Orthorhombic SrCaPt2Zn from first principles

SrCaPt2Zn was modelled from SrCaPd2Zn (Imm2) by replacing Pd by Pt.

How was it computed?
Structure relaxed by r2SCAN in our DFT code. Relaxed separately: PBEsol (our DFT code), the machine-learned potential PET-OMat-S and MS-PBEl (VASP).

Computing times, on virtual CPUs of a shared AMD EPYC server
Method | k-points | One run
r2SCAN (our DFT code) | 10×10×10 | 1.8 min on 1 CPU
PBEsol (our DFT code) | 10×10×10 | 68 s on 1 CPU
r2SCAN+rVV10 (our DFT code) | 10×10×10 | 85 s on 1 CPU
MS-PBEl (VASP) | 10×10×10 | not given
HSE06 (our DFT code) | 8×8×8 | 77 s on 6 CPUs
PET-OMat-S | n/a | under 1 s on 1 CPU
One run is the wall time to compute the 5-atom cell from scratch, at fixed geometry with those k-points, plus any analysis of its bands, orbitals and charges, which differs between methods.

MS-PBEl is a meta-GGA “made simple”, meant for molecules on metals. The density of states is a broadened average over interpolated bands, and can be 20% or more from the value at the Fermi level itself.

Where are the atoms?
The crystal is orthorhombic, Imm2 (No. 44), with a = 4.285 Å, b = 5.727 Å, c = 9.022 Å. Its sites are Ca 2a (0, 0, 0.393); Zn 2b (0, 1/2, 0.198); Sr 2a (0, 0, 0.001); Pt 4d (0, 0.255, 0.700).

What is known of its stability?
At 0 K, r2SCAN finds no imaginary vibration at the zone centre.

What does the calculation predict?
Formation energy (eV/atom): r2SCAN gives −0.886, PBEsol gives −0.779, PET-OMat-S gives −0.826, MS-PBEl gives −0.746
Volume per atom (Å³): r2SCAN gives 22.14, PBEsol gives 21.60, PET-OMat-S gives 22.78, MS-PBEl gives 22.47
Bulk modulus (GPa): PBEsol gives 82, PET-OMat-S gives 71
Density of states at E_F (states/eV per atom): r2SCAN gives 0.40, PBEsol gives 0.42, MS-PBEl gives 0.42
Shear modulus (GPa): PBEsol gives 35, PET-OMat-S gives 30
Debye temperature from elasticity (K): PBEsol gives 237, PET-OMat-S gives 223
Highest phonon at Γ (cm⁻¹): r2SCAN gives 201, PBEsol gives 208, PET-OMat-S gives 190

It has no band gap in r2SCAN. It has none in HSE06 either.